Relaxed structures: Hf2TaSe6

Biaxial strain was applied to Hf2TaSe6 in the (0001) plane. Positive strain is tensile. The atoms and the rest of the lattice relaxed, so that the only stress is the imposed one.

Hf2TaSe6 (R-3), relaxed in rev-vdW-DF2 (VASP):
{"group": "R-3", "cell": {"a": 6.296, "c": 18.545}, "sites": [["Hf", "6c", 0, 0, 0.3333], ["Se", "18f", 0.0001, 0.3271, 0.0872], ["Ta", "3a", 0, 0, 0]]}

Hf2TaSe6 (R-3), -1.6% biaxial strain in the (0001) plane, relaxed in r2SCAN+D3(BJ) (VASP):
{"group": "R-3", "cell": {"a": 6.217, "c": 18.766}, "sites": [["Hf", "6c", 0, 0, 0.3333], ["Se", "18f", 0.0001, 0.3274, 0.0859], ["Ta", "3a", 0, 0, 0]]}

Hf2TaSe6 (R-3), -1.6% biaxial strain in the (0001) plane, relaxed in rev-vdW-DF2 (VASP):
{"group": "R-3", "cell": {"a": 6.196, "c": 18.67}, "sites": [["Hf", "6c", 0, 0, 0.3333], ["Se", "18f", 0.0001, 0.6726, 0.088], ["Ta", "3a", 0, 0, 0]]}

Hf2TaSe6 (R-3), -0.8% biaxial strain in the (0001) plane, relaxed in r2SCAN+D3(BJ) (VASP):
{"group": "R-3", "cell": {"a": 6.267, "c": 18.703}, "sites": [["Hf", "6c", 0, 0, 0.3333], ["Se", "18f", 0.0001, 0.3272, 0.0856], ["Ta", "3a", 0, 0, 0]]}

Hf2TaSe6 (R-3), -0.8% biaxial strain in the (0001) plane, relaxed in rev-vdW-DF2 (VASP):
{"group": "R-3", "cell": {"a": 6.246, "c": 18.61}, "sites": [["Hf", "6c", 0, 0, 0.3333], ["Se", "18f", 0.0001, 0.6728, 0.0876], ["Ta", "3a", 0, 0, 0]]}

Hf2TaSe6 (R-3), +0.8% biaxial strain in the (0001) plane, relaxed in r2SCAN+D3(BJ) (VASP):
{"group": "R-3", "cell": {"a": 6.368, "c": 18.574}, "sites": [["Hf", "6c", 0, 0, 0.3333], ["Se", "18f", 0.0002, 0.6733, 0.0849], ["Ta", "3a", 0, 0, 0]]}

Hf2TaSe6 (R-3), +0.8% biaxial strain in the (0001) plane, relaxed in rev-vdW-DF2 (VASP):
{"group": "R-3", "cell": {"a": 6.347, "c": 18.48}, "sites": [["Hf", "6c", 0, 0, 0.3333], ["Se", "18f", 0.0001, 0.3269, 0.0869], ["Ta", "3a", 0, 0, 0]]}

Hf2TaSe6 (R-3), +1.6% biaxial strain in the (0001) plane, relaxed in r2SCAN+D3(BJ) (VASP):
{"group": "R-3", "cell": {"a": 6.419, "c": 18.507}, "sites": [["Hf", "6c", 0, 0, 0.3333], ["Se", "18f", 0.0002, 0.6735, 0.0845], ["Ta", "3a", 0, 0, 0]]}

Hf2TaSe6 (R-3), +1.6% biaxial strain in the (0001) plane, relaxed in rev-vdW-DF2 (VASP):
{"group": "R-3", "cell": {"a": 6.397, "c": 18.408}, "sites": [["Hf", "6c", 0, 0, 0.3333], ["Se", "18f", 0.0001, 0.3267, 0.0866], ["Ta", "3a", 0, 0, 0]]}

Hf2TaSe6 (R-3), +1.6% biaxial strain in the (0001) plane, other dimensions held, relaxed in r2SCAN+D3(BJ) (VASP):
{"group": "R-3", "cell": {"a": 6.419, "c": 18.64}, "sites": [["Hf", "6c", 0, 0, 0.3333], ["Se", "18f", 0.0002, 0.6735, 0.084], ["Ta", "3a", 0, 0, 0]]}

Hf2TaSe6 (R-3), +1.6% biaxial strain in the (0001) plane, other dimensions held, relaxed in rev-vdW-DF2 (VASP):
{"group": "R-3", "cell": {"a": 6.397, "c": 18.545}, "sites": [["Hf", "6c", 0, 0, 0.3333], ["Se", "18f", 0.0001, 0.3267, 0.086], ["Ta", "3a", 0, 0, 0]]}
